Monoclinic InPbSb from first principles

InPbSb was modelled from InSnSb (Cm) by replacing Sn by Pb.

How was it computed?
The geometry is from PBEsol (our DFT code, 420 eV cutoff) under symmetry constraints. Single-point runs followed with the hybrid HSE06 (our DFT code). Values from the machine-learned potential PET-MAD-S 1.6 follow a separate relaxation.

Computing times, on virtual CPUs of a shared AMD EPYC server
Method | k-points | One run
PBEsol (our DFT code) | 9×9×5 | 2.2 min on 1 CPU
TM (VASP) | 9×9×5 | not given
r2SCAN (VASP) | 9×9×5 | not given
HSE06 (our DFT code) | 9×9×5 | 5.1 min on 8 CPUs
PET-MAD-S 1.6 | n/a | under 1 s on 1 CPU
One run is the wall time to compute the 6-atom cell from scratch, at fixed geometry with those k-points, plus any analysis of its bands, orbitals and charges, which differs between methods.

A machine-learned potential finds that this structure, once disturbed, distorts and gains at least 36 meV per atom. HSE06 tends to make a metal's bands too wide and its moments too large, so a GGA is often nearer to measurement. The density of states is a broadened average over interpolated bands, and can be 20% or more from the value at the Fermi level itself.

Where are the atoms?
The crystal is monoclinic (Cm). Its primitive cell in POSCAR format:
InPbSb
1.0
3.3399 -3.0338 0.0284
3.3399 3.0338 0.0284
-2.0519 0 8.4422
In Pb Sb
2 2 2
Direct
0.9737 0.9737 0.9782
0.0775 0.0775 0.6065
0.3253 0.3253 0.3282
0.4358 0.4358 0.9406
0.6479 0.6479 0.6577
0.7892 0.7892 0.2621

What does the calculation predict?
Formation energy (eV/atom): PBEsol gives 0.032, PET-MAD-S 1.6 gives −0.017
Volume per atom (Å³): PBEsol gives 28.57, PET-MAD-S 1.6 gives 29.86
Bulk modulus (GPa): PET-MAD-S 1.6 gives 37
Density of states within 0.4 eV of E_F (states/eV per atom): PBEsol gives 0.48, HSE06 gives 0.41

It has no band gap in PBEsol. It has none in HSE06 either.

What is known of its stability?
At 0 K, PET-MAD-S 1.6 finds no imaginary vibration in a supercell of 48 atoms. In PBEsol it is unstable against its elements.